Tetragonal Nb2W3TiC6 from first principles

Nb2W3TiC6 was built from Ta2W3TiC6 (P4mm; itself made from TaC by substitution) by replacing Ta by Nb.

VASP relaxed the cell in r2SCAN, with PBE PAW potentials (C, Ti_sv, Nb_sv, W_sv), a 520 eV cutoff, Gaussian smearing of 0.1 eV. A copy was also relaxed with the machine-learned potential PET-OMat-S and SG4 (VASP).

Computing times, on virtual CPUs of a shared Intel Xeon server
Method | k-points | One run
r2SCAN (VASP) | 10×10×2 | not given
r2SCAN (GPAW) | 10×10×2 | 2.4 min on 8 CPUs
SG4 (VASP) | 10×10×2 | not given
rSCAN (VASP) | 10×10×2 | not given
PET-OMat-S | n/a | under 1 s on 1 CPU
One run is the wall time to compute the 12-atom cell from scratch, at fixed geometry with those k-points, plus any analysis of its bands, orbitals and charges, which differs between methods.

A machine-learned potential finds that this structure, once disturbed, distorts and gains at least 5 meV per atom. The formation energy's elemental references include diamond-cubic C. SG4 is a GGA for solids, built on the semiclassical atom's expansion to fourth order. The density of states is a broadened average over interpolated bands, and can be 20% or more from the value at the Fermi level itself.

The crystal is tetragonal (P4mm). Its primitive cell in extended XYZ format, in Å:
12
Lattice="3.1091 0 0 0 3.1091 0 0 0 13.2006" pbc="T T T"
C 0 0 2.192
C 1.555 1.555 4.403
C 0 0 6.647
C 1.555 1.555 8.812
C 0 0 10.965
C 1.555 1.555 13.18
Ti 1.555 1.555 10.981
Nb 0 0 13.14
Nb 0 0 4.422
W 1.555 1.555 2.196
W 1.555 1.555 6.593
W 0 0 8.874

Formation energy (eV/atom): r2SCAN gives −0.313, PET-OMat-S gives −0.217, SG4 gives −0.308
Volume per atom (Å³): r2SCAN gives 10.63, PET-OMat-S gives 10.78, SG4 gives 10.40
Bulk modulus (GPa): PET-OMat-S gives 311
Density of states within 0.4 eV of E_F (states/eV per atom): r2SCAN gives 0.40, SG4 gives 0.40

It has no band gap in r2SCAN, and the states at the Fermi level are mainly W d and Nb d.

At 0 K, PET-OMat-S finds it unstable, with imaginary vibration in a supercell of 48 atoms (down to 104i cm⁻¹).